Relaxed structures: LaGaO3

In LaGaO3, a fraction x of the Ga atoms was replaced by Mn. Every composition used one cell of 10 atoms with 2 of these sites, and the atoms and the lattice relaxed.

LaGaO3 (R-3c), relaxed in r2SCAN:
{"group": "R-3c", "cell": {"a": 5.531, "c": 13.35}, "sites": [["Ga", "6b", 0, 0, 0], ["La", "6a", 0, 0, 0.25], ["O", "18e", 0, 0.4389, 0.25]]}

La2MnGaO6 (R-3), spin-polarized, unstable to distortion according to a learned potential, relaxed in PBEsol:
{"group": "R-3", "cell": {"a": 5.533, "c": 13.263}, "sites": [["Ga", "3b", 0, 0, 0.5], ["La", "6c", 0, 0, 0.2499], ["Mn", "3a", 0, 0, 0], ["O", "18f", 0.0001, 0.5649, 0.75]]}

LaMnO3 (R-3c), spin-polarized, unstable to distortion according to a learned potential, relaxed in r2SCAN:
{"group": "R-3c", "cell": {"a": 5.567, "c": 13.377}, "sites": [["La", "6a", 0, 0, 0.25], ["Mn", "6b", 0, 0, 0], ["O", "18e", 0, 0.437, 0.25]]}

LaMnO3 (R-3c), spin-polarized, unstable to distortion according to a learned potential, relaxed in PBEsol:
{"group": "R-3c", "cell": {"a": 5.498, "c": 13.188}, "sites": [["La", "6a", 0, 0, 0.25], ["Mn", "6b", 0, 0, 0], ["O", "18e", 0, 0.4427, 0.25]]}
